Crystal record: Rh3Co4Ni (Pmm2)

The starting structure is that of Co (P6_3/mmc), with 1/8 of the Co replaced by Ni and 3/8 of the Co replaced by Rh in one ordered arrangement.

How was it computed?
The geometry is from r2SCAN (VASP, 450 eV cutoff) under symmetry constraints. Values from PBEsol (VASP) and the machine-learned potential SevenNet-0 follow a separate relaxation.

Computing times, on virtual CPUs of a shared Intel Xeon server
Method | k-points | One run
r2SCAN (VASP) | 14×9×4 | not given
r2SCAN (GPAW) | 14×9×4 | 19 min on 8 CPUs
PBEsol (VASP) | 14×9×4 | not given
mBEEF (VASP) | 14×9×4 | not given
SevenNet-0 | n/a | under 1 s on 1 CPU
PBEsol+DMFT (w2dynamics) | 14×8×4 | not given
One run is the wall time to compute the 8-atom cell from scratch, at fixed geometry with those k-points, plus any analysis of its bands, orbitals and charges, which differs between methods. DMFT's k-points and times are for primitive cells, which can have fewer atoms, and one run covers its bands and all the iterations of its loop.

r2SCAN tends to overstate a metal's moments. Bulk Rh3Co4Ni was computed with parallel spins. At its relaxed geometry under PBEsol, one antiparallel start ends about 60 meV per magnetic atom higher, and no other order was tried. That test may not hold for r2SCAN, which finds much larger moments.

Where are the atoms?
data_Rh3Co4Ni
_symmetry_space_group_name_H-M 'Pmm2'
_symmetry_Int_Tables_number 25
_cell_length_a 2.614
_cell_length_b 4.165
_cell_length_c 8.923
_cell_angle_alpha 90
_cell_angle_beta 90
_cell_angle_gamma 90
loop_
_atom_site_label
_atom_site_fract_x
_atom_site_fract_y
_atom_site_fract_z
Co1 0 0.5 0.8277
Co2 0 0 0.6694
Co3 0.5 0.5 0.0795
Co4 0 0 0.1633
Ni1 0.5 0.5 0.5933
Rh1 0.5 0 0.9154
Rh2 0 0.5 0.3274
Rh3 0.5 0 0.4239

What is known of its stability?
At 0 K, SevenNet-0 finds no imaginary vibration in a supercell of 64 atoms.

What does the calculation predict?
Property | Method and value
Formation energy (eV/atom) | r2SCAN gives 0.018, PBEsol gives 0.062, SevenNet-0 gives 0.064
Spin moment per atom (μB) | r2SCAN gives 1.36, PBEsol gives 1.10
Volume per atom (Å³) | r2SCAN gives 12.14, PBEsol gives 11.78, SevenNet-0 gives 12.23
Bulk modulus (GPa) | SevenNet-0 gives 202

It has no band gap in r2SCAN, and the states at the Fermi level are mainly Co d and Rh d. Dynamical mean-field theory (PBEsol+DMFT in w2dynamics; U = 7.3 eV and J = 0.88 eV on Co d; U = 8.5 eV and J = 0.93 eV on Ni d; U = 4.5 eV and J = 0.67 eV on Rh d) describes the paramagnet at 600 K. Such results depend on U and J. The paramagnet is a metal whose quasiparticles are damped, so its mass enhancement is rough. It has a mass enhancement of 2.2 and unscreened d moments of up to 1.0 μB.